Relaxed structures: TeP2O6F2

Sheets with different numbers of (0001) layers were taken from layered TeP2O6F2, stacked as in the bulk. Indices refer to the conventional cell of the ordered crystal (P-3). Each sheet stands free in vacuum, and its atoms and in-plane lattice relaxed.

A sheet of TeP2O6F2 (P-3), 1 layer, relaxed in HSE06+D3 (VASP):
11
Lattice="5.1649 0 0 -2.5825 4.473 0 0 0 19.4745" pbc="T T F"
F 2.582 1.491 6.531
P 2.582 1.491 8.069
O 3.466 0.334 8.484
O 1.139 1.305 8.484
O 3.143 2.835 8.484
Te 0 0 9.737
O -0.56 1.638 10.991
O 1.444 3.168 10.991
O -0.883 4.139 10.991
P 0 2.982 11.405
F 0 2.982 12.943

A sheet of TeP2O6F2 (P-3), 1 layer, relaxed in rev-vdW-DF2 (VASP):
11
Lattice="5.1216 0 0 -2.5608 4.4355 0 0 0 19.4745" pbc="T T F"
F 2.561 1.478 6.485
P 2.561 1.478 8.046
O 3.387 0.256 8.461
O 1.089 1.374 8.461
O 3.207 2.806 8.461
Te 0 0 9.737
O -0.646 1.63 11.013
O 1.472 3.061 11.013
O -0.826 4.18 11.013
P 0 2.957 11.429
F 0 2.957 12.99

A sheet of TeP2O6F2 (P-3), 1 layer, relaxed in r2SCAN+D3(BJ) (VASP):
11
Lattice="5.0943 0 0 -2.5471 4.4118 0 0 0 19.4745" pbc="T T F"
F 2.547 1.471 6.513
P 2.547 1.471 8.056
O 3.378 0.268 8.469
O 1.091 1.352 8.469
O 3.173 2.791 8.469
Te 0 0 9.737
O -0.626 1.621 11.005
O 1.456 3.059 11.005
O -0.83 4.143 11.005
P 0 2.941 11.419
F 0 2.941 12.961

A sheet of TeP2O6F2 (P-3), 2 layers, relaxed in HSE06+D3 (VASP):
22
Lattice="5.1806 0 0 -2.5903 4.4865 0 0 0 26.3345" pbc="T T F"
F 2.59 1.496 6.497
P 2.59 1.496 8.035
O 3.476 0.34 8.449
O 1.147 1.306 8.449
O 3.148 2.84 8.449
Te 0 0 9.697
O -0.543 1.64 10.951
O 1.442 3.197 10.951
O -0.899 4.137 10.951
P 0 2.991 11.361
F 0 2.991 12.9
F 2.59 1.496 13.434
P 2.59 1.496 14.974
O 3.489 0.35 15.384
O 1.149 1.29 15.384
O 3.133 2.847 15.384
Te 0 0 16.638
O -0.558 1.646 17.886
O 1.444 3.18 17.886
O -0.886 4.147 17.886
P 0 2.991 18.3
F 0 2.991 19.838

A sheet of TeP2O6F2 (P-3), 2 layers, relaxed in rev-vdW-DF2 (VASP):
22
Lattice="5.1337 0 0 -2.5668 4.4459 0 0 0 26.3345" pbc="T T F"
F 2.567 1.482 6.428
P 2.567 1.482 7.989
O 3.393 0.259 8.405
O 1.095 1.378 8.405
O 3.213 2.809 8.405
Te 0 0 9.675
O -0.633 1.63 10.952
O 1.472 3.083 10.952
O -0.839 4.179 10.952
P 0 2.964 11.364
F 0 2.964 12.927
F 2.567 1.482 13.407
P 2.567 1.482 14.971
O 3.406 0.267 15.382
O 1.095 1.363 15.382
O 3.2 2.816 15.382
Te 0 0 16.66
O -0.646 1.637 17.929
O 1.472 3.068 17.929
O -0.826 4.187 17.929
P 0 2.964 18.345
F 0 2.964 19.906

A sheet of TeP2O6F2 (P-3), 2 layers, relaxed in r2SCAN+D3(BJ) (VASP):
22
Lattice="5.0989 0 0 -2.5494 4.4158 0 0 0 26.3345" pbc="T T F"
F 2.549 1.472 6.472
P 2.549 1.472 8.015
O 3.378 0.269 8.429
O 1.093 1.356 8.429
O 3.177 2.791 8.429
Te 0 0 9.694
O -0.615 1.619 10.965
O 1.455 3.074 10.965
O -0.84 4.139 10.965
P 0 2.944 11.376
F 0 2.944 12.921
F 2.549 1.472 13.414
P 2.549 1.472 14.959
O 3.39 0.277 15.37
O 1.094 1.342 15.37
O 3.164 2.797 15.37
Te 0 0 16.641
O -0.628 1.625 17.906
O 1.456 3.059 17.906
O -0.828 4.147 17.906
P 0 2.944 18.32
F 0 2.944 19.863
